Relaxed structures: HfCrFeAl

In HfCrFeAl, one Fe atom in 8 was replaced by Ni, Zn or Os. All runs used one cell of 32 atoms, in which the atoms and the lattice relaxed.

HfCrFeAl (F-43m), spin-polarized, relaxed in r2SCAN:
{"group": "F-43m", "cell": {"a": 6.174}, "sites": [["Al", "4b", 0, 0, 0.5], ["Cr", "4d", 0.25, 0.25, 0.75], ["Fe", "4c", 0.25, 0.25, 0.25], ["Hf", "4a", 0, 0, 0]]}

HfCrFeAl (F-43m), spin-polarized, relaxed in r2SCAN+rVV10:
{"group": "F-43m", "cell": {"a": 6.153}, "sites": [["Al", "4b", 0, 0, 0.5], ["Cr", "4d", 0.25, 0.25, 0.75], ["Fe", "4c", 0.25, 0.25, 0.25], ["Hf", "4a", 0, 0, 0]]}

Ni substituting for Fe in HfCrFeAl (F-43m), 1 in 8, spin-polarized, relaxed in r2SCAN (doubtful):
{"group": "F-43m", "cell": {"a": 12.363}, "sites": [["Al", "16e", 0.1252, 0.1252, 0.3748], ["Al", "16e", 0.1255, 0.1255, 0.8745], ["Cr", "4c", 0.25, 0.25, 0.25], ["Cr", "4d", 0.25, 0.25, 0.75], ["Cr", "24f", 0, 0, 0.2527], ["Fe", "4b", 0, 0, 0.5], ["Fe", "24g", 0.0004, 0.25, 0.25], ["Hf", "16e", 0.1246, 0.1246, 0.1246], ["Hf", "16e", 0.1253, 0.1253, 0.6253], ["Ni", "4a", 0, 0, 0]]}

Ni substituting for Fe in HfCrFeAl (F-43m), 1 in 8, spin-polarized, relaxed in PBEsol:
{"group": "F-43m", "cell": {"a": 12.173}, "sites": [["Al", "16e", 0.1255, 0.1255, 0.3745], ["Al", "16e", 0.1263, 0.1263, 0.8737], ["Cr", "4c", 0.25, 0.25, 0.25], ["Cr", "4d", 0.25, 0.25, 0.75], ["Cr", "24f", 0, 0, 0.2512], ["Fe", "4b", 0, 0, 0.5], ["Fe", "24g", 0.0004, 0.25, 0.25], ["Hf", "16e", 0.1252, 0.1252, 0.6252], ["Hf", "16e", 0.1255, 0.1255, 0.1255], ["Ni", "4a", 0, 0, 0]]}

Ni substituting for Fe in HfCrFeAl (F-43m), 1 in 8, spin-polarized, relaxed in r2SCAN+rVV10 (doubtful):
{"group": "F-43m", "cell": {"a": 12.323}, "sites": [["Al", "16e", 0.1252, 0.1252, 0.3748], ["Al", "16e", 0.1254, 0.1254, 0.8746], ["Cr", "4c", 0.25, 0.25, 0.25], ["Cr", "4d", 0.25, 0.25, 0.75], ["Cr", "24f", 0, 0, 0.2527], ["Fe", "4b", 0, 0, 0.5], ["Fe", "24g", 0.0004, 0.25, 0.25], ["Hf", "16e", 0.1246, 0.1246, 0.1246], ["Hf", "16e", 0.1254, 0.1254, 0.6254], ["Ni", "4a", 0, 0, 0]]}

Zn substituting for Fe in HfCrFeAl (F-43m), 1 in 8, spin-polarized, relaxed in r2SCAN:
{"group": "F-43m", "cell": {"a": 12.396}, "sites": [["Al", "16e", 0.1256, 0.1256, 0.3744], ["Al", "16e", 0.1279, 0.1279, 0.8721], ["Cr", "4c", 0.25, 0.25, 0.25], ["Cr", "4d", 0.25, 0.25, 0.75], ["Cr", "24f", 0, 0, 0.2501], ["Fe", "4b", 0, 0, 0.5], ["Fe", "24g", 0.0007, 0.25, 0.75], ["Hf", "16e", 0.1245, 0.1245, 0.6245], ["Hf", "16e", 0.1295, 0.1295, 0.1295], ["Zn", "4a", 0, 0, 0]]}

Zn substituting for Fe in HfCrFeAl (F-43m), 1 in 8, spin-polarized, relaxed in PBEsol:
{"group": "F-43m", "cell": {"a": 12.219}, "sites": [["Al", "16e", 0.125, 0.125, 0.375], ["Al", "16e", 0.128, 0.128, 0.872], ["Cr", "4c", 0.25, 0.25, 0.25], ["Cr", "4d", 0.25, 0.25, 0.75], ["Cr", "24f", 0, 0, 0.2502], ["Fe", "4b", 0, 0, 0.5], ["Fe", "24g", 0, 0.25, 0.75], ["Hf", "16e", 0.1248, 0.1248, 0.6248], ["Hf", "16e", 0.1287, 0.1287, 0.1287], ["Zn", "4a", 0, 0, 0]]}

Zn substituting for Fe in HfCrFeAl (F-43m), 1 in 8, spin-polarized, relaxed in r2SCAN+rVV10 (doubtful):
{"group": "F-43m", "cell": {"a": 12.37}, "sites": [["Al", "16e", 0.1253, 0.1253, 0.3747], ["Al", "16e", 0.1279, 0.1279, 0.8721], ["Cr", "4c", 0.25, 0.25, 0.25], ["Cr", "4d", 0.25, 0.25, 0.75], ["Cr", "24f", 0, 0, 0.251], ["Fe", "4b", 0, 0, 0.5], ["Fe", "24g", 0, 0.25, 0.25], ["Hf", "16e", 0.1251, 0.1251, 0.6251], ["Hf", "16e", 0.1286, 0.1286, 0.1286], ["Zn", "4a", 0, 0, 0]]}

Os substituting for Fe in HfCrFeAl (F-43m), 1 in 8, spin-polarized, relaxed in r2SCAN (doubtful):
{"group": "F-43m", "cell": {"a": 12.382}, "sites": [["Al", "16e", 0.1246, 0.1246, 0.3754], ["Al", "16e", 0.1258, 0.1258, 0.8742], ["Cr", "4c", 0.25, 0.25, 0.25], ["Cr", "4d", 0.25, 0.25, 0.75], ["Cr", "24f", 0, 0, 0.2492], ["Fe", "4b", 0, 0, 0.5], ["Fe", "24g", 0.0001, 0.25, 0.75], ["Hf", "16e", 0.1251, 0.1251, 0.6251], ["Hf", "16e", 0.127, 0.127, 0.127], ["Os", "4a", 0, 0, 0]]}

Os substituting for Fe in HfCrFeAl (F-43m), 1 in 8, spin-polarized, relaxed in PBEsol:
{"group": "F-43m", "cell": {"a": 12.209}, "sites": [["Al", "16e", 0.1245, 0.1245, 0.3755], ["Al", "16e", 0.126, 0.126, 0.874], ["Cr", "4c", 0.25, 0.25, 0.25], ["Cr", "4d", 0.25, 0.25, 0.75], ["Cr", "24f", 0, 0, 0.2499], ["Fe", "4b", 0, 0, 0.5], ["Fe", "24g", 0.0001, 0.25, 0.75], ["Hf", "16e", 0.1249, 0.1249, 0.6249], ["Hf", "16e", 0.1271, 0.1271, 0.1271], ["Os", "4a", 0, 0, 0]]}

Os substituting for Fe in HfCrFeAl (F-43m), 1 in 8, spin-polarized, relaxed in r2SCAN+rVV10 (doubtful):
{"group": "F-43m", "cell": {"a": 12.342}, "sites": [["Al", "16e", 0.1246, 0.1246, 0.3754], ["Al", "16e", 0.1259, 0.1259, 0.8741], ["Cr", "4c", 0.25, 0.25, 0.25], ["Cr", "4d", 0.25, 0.25, 0.75], ["Cr", "24f", 0, 0, 0.2492], ["Fe", "4b", 0, 0, 0.5], ["Fe", "24g", 0.0001, 0.25, 0.75], ["Hf", "16e", 0.125, 0.125, 0.625], ["Hf", "16e", 0.127, 0.127, 0.127], ["Os", "4a", 0, 0, 0]]}
